Relaxed structures: Ga3B5N4As4

One point defect at a time was put into Ga3B5N4As4: As-on-B antisite (site 1 of 5); N vacancy (site 1 of 4); Ga-on-As antisite (site 3 of 4). The perfect cell has 32 atoms. Its lattice was held, and the atoms relaxed.

A neutral As-on-B antisite (site 1 of 5) in Ga3B5N4As4 (Cm), 32-atom cell, relaxed in r2SCAN:
32
Lattice="0 -5.9461 0 1.9602 0 -6.2492 9.0642 1.4865 5.1293" pbc="T T T"
As 3.541 -1.489 -4.856
As 3.577 -4.453 -4.794
Ga 4.619 -2.91 -3.298
Ga 4.614 -0.06 -3.301
B 0.975 -2.968 -1.626
B 0.969 -0.003 -1.626
N 2.302 -2.984 -1.051
Ga 5.038 -2.91 -1.061
Ga 5.036 -0.067 -1.063
N 2.294 0.013 -1.049
As 7.411 -2.979 -0.756
As 7.409 0.005 -0.755
B 2.699 -4.459 -0.461
B 2.769 -1.492 -0.363
N 4.238 -4.461 -0.202
N 4.29 -1.488 0.018
B 10.626 -2.964 0.111
B 10.603 -0.008 0.083
B 7.722 -4.459 0.636
B 7.641 -1.488 0.652
As 9.738 -4.46 1.146
As 9.696 -1.485 1.155
B 4.934 -1.488 1.414
As 4.871 -4.459 1.455
N 6.533 -1.488 1.684
N 6.689 -4.459 1.774
N 4.52 -2.862 2.234
N 4.519 -0.109 2.234
Ga 6.594 -2.909 3.079
Ga 6.586 -0.065 3.075
As 8.754 -2.967 4.178
As 8.747 -0.004 4.167

A neutral As-on-B antisite (site 1 of 5) in Ga3B5N4As4 (Cm), 32-atom cell, relaxed in PBEsol:
32
Lattice="0 -5.892 0 1.9577 0 -6.2441 9.0452 1.473 5.1228" pbc="T T T"
As 3.526 -1.478 -4.888
As 3.571 -4.414 -4.828
Ga 4.591 -2.882 -3.282
Ga 4.587 -0.063 -3.286
B 0.979 -2.937 -1.656
B 0.976 -0.008 -1.662
N 2.312 -2.949 -1.078
Ga 5.061 -2.878 -1.055
Ga 5.059 -0.068 -1.057
N 2.306 0.005 -1.075
As 7.428 -2.96 -0.76
As 7.427 0.012 -0.75
B 2.704 -4.417 -0.505
B 2.772 -1.475 -0.408
N 4.229 -4.42 -0.213
N 4.277 -1.473 0.02
B 10.598 -2.936 0.106
B 10.567 -0.01 0.076
B 7.707 -4.417 0.683
B 7.63 -1.476 0.682
As 9.716 -4.419 1.176
As 9.669 -1.473 1.183
B 4.912 -1.474 1.421
As 4.844 -4.417 1.458
N 6.512 -1.475 1.663
N 6.672 -4.417 1.782
N 4.501 -2.817 2.248
N 4.502 -0.126 2.249
Ga 6.563 -2.873 3.104
Ga 6.547 -0.074 3.1
As 8.736 -2.942 4.177
As 8.719 -0.003 4.166

A neutral N vacancy (site 1 of 4) in Ga3B5N4As4 (Cm), 32-atom cell, relaxed in r2SCAN:
31
Lattice="0 -5.9461 0 1.9602 0 -6.2492 9.0642 1.4865 5.1293" pbc="T T T"
B 1.568 -1.515 -4.973
As 3.529 -4.408 -4.782
As 3.588 -1.567 -4.783
Ga 4.791 -0.037 -3.305
Ga 4.877 -3.019 -3.168
B 0.999 -2.952 -1.663
B 0.967 -0.025 -1.616
N 2.29 -2.975 -1.055
N 2.268 0.005 -1.008
Ga 5.067 0.063 -1.002
Ga 5.019 -2.955 -0.843
As 7.456 -0.013 -0.701
As 7.383 -3.077 -0.592
B 2.694 -4.442 -0.426
B 2.756 -1.415 -0.34
N 4.161 -4.464 -0.026
N 4.276 -1.431 0.036
B 10.591 -2.972 0.147
B 7.592 -1.534 0.678
B 7.761 -4.562 0.751
As 9.758 -4.48 1.224
As 9.656 -1.498 1.204
B 5.033 -1.1 1.268
B 4.474 -4.529 1.423
N 6.477 -1.453 1.699
N 4.648 0.085 2.051
N 4.582 -3.351 2.231
Ga 6.748 0.337 2.542
Ga 6.311 -2.979 3.017
As 8.605 -2.963 4.2
As 8.626 -0.011 4.212

A neutral N vacancy (site 1 of 4) in Ga3B5N4As4 (Cm), 32-atom cell, relaxed in PBEsol:
31
Lattice="0 -5.892 0 1.9577 0 -6.2441 9.0452 1.473 5.1228" pbc="T T T"
As 3.52 -4.37 -4.806
As 3.57 -1.538 -4.806
Ga 4.77 -0.03 -3.282
Ga 4.847 -2.979 -3.166
B 0.994 -2.913 -1.667
B 0.967 -0.019 -1.636
N 2.297 -2.928 -1.064
N 2.275 0.009 -1.03
Ga 5.083 0.049 -0.979
Ga 5.044 -2.936 -0.843
As 7.475 -0.006 -0.702
As 7.409 -3.057 -0.602
B 2.696 -4.408 -0.46
B 2.754 -1.429 -0.382
N 4.152 -4.427 -0.028
N 4.26 -1.432 0.032
B 10.56 -2.941 0.145
B 10.594 -0.021 0.153
B 7.586 -1.519 0.696
B 7.723 -4.516 0.801
As 9.72 -4.433 1.249
As 9.629 -1.479 1.226
B 4.995 -1.151 1.297
B 4.455 -4.479 1.421
N 6.468 -1.451 1.691
N 4.63 0.079 2.062
N 4.569 -3.265 2.201
Ga 6.709 0.329 2.56
Ga 6.33 -2.978 2.993
As 8.593 -2.93 4.204
As 8.6 -0.004 4.214

A neutral Ga-on-As antisite (site 3 of 4) in Ga3B5N4As4 (Cm), 32-atom cell, relaxed in r2SCAN:
32
Lattice="0 -5.9461 0 1.9602 0 -6.2492 9.0642 1.4865 5.1293" pbc="T T T"
B 1.653 -4.356 -5.196
B 1.649 -1.588 -5.202
As 3.602 -4.441 -4.774
As 3.597 -1.504 -4.785
Ga 4.824 -2.962 -3.261
Ga 4.796 -0.011 -3.268
B 1.068 -2.971 -1.659
B 0.935 0 -1.281
N 2.341 -2.973 -0.99
Ga 5.014 -2.976 -0.972
Ga 4.98 0.001 -0.968
N 2.265 0.002 -0.926
As 7.418 -2.973 -0.79
As 7.392 -0.005 -0.797
B 2.798 -4.404 -0.302
B 2.8 -1.544 -0.302
N 4.297 -4.451 0.016
N 4.301 -1.496 0.01
B 7.649 -1.483 0.707
B 7.551 -4.467 0.771
Ga 9.59 -4.457 0.752
As 9.738 -1.483 1.168
B 4.892 -4.455 1.425
B 4.908 -1.491 1.414
N 6.471 -4.464 1.696
N 6.551 -1.484 1.671
N 4.564 -2.957 2.144
N 4.548 -0.018 2.148
Ga 6.402 -2.966 2.989
Ga 6.387 -0.009 2.995
As 8.724 -2.917 4.071
As 8.719 -0.051 4.069

A neutral Ga-on-As antisite (site 3 of 4) in Ga3B5N4As4 (Cm), 32-atom cell, relaxed in PBEsol:
32
Lattice="0 -5.892 0 1.9577 0 -6.2441 9.0452 1.473 5.1228" pbc="T T T"
As 3.579 -4.441 -4.82
As 3.573 -1.451 -4.829
Ga 4.779 -2.937 -3.282
Ga 4.796 -0.01 -3.253
B 1.048 -2.946 -1.676
B 1.043 0.002 -1.661
N 2.315 -2.947 -0.995
Ga 5.03 -2.944 -0.978
N 2.305 0.004 -0.981
Ga 5.034 -0.001 -0.95
As 7.429 -2.96 -0.787
As 7.434 0.014 -0.784
B 2.796 -4.408 -0.36
B 2.796 -1.483 -0.355
N 4.28 -4.414 0.002
B 10.653 -2.947 -0.01
N 4.281 -1.478 0.001
B 10.647 0 -0.015
B 7.625 -1.476 0.711
B 7.576 -4.418 0.78
As 9.699 -1.473 1.186
Ga 9.624 -4.419 1.262
B 4.87 -4.41 1.417
B 4.886 -1.481 1.409
N 6.448 -4.417 1.665
N 6.514 -1.475 1.651
N 4.534 -2.935 2.129
N 4.533 -0.013 2.133
Ga 6.377 -2.942 2.992
Ga 6.376 -0.005 2.985
As 8.659 -2.939 4.104
As 8.658 -0.006 4.1
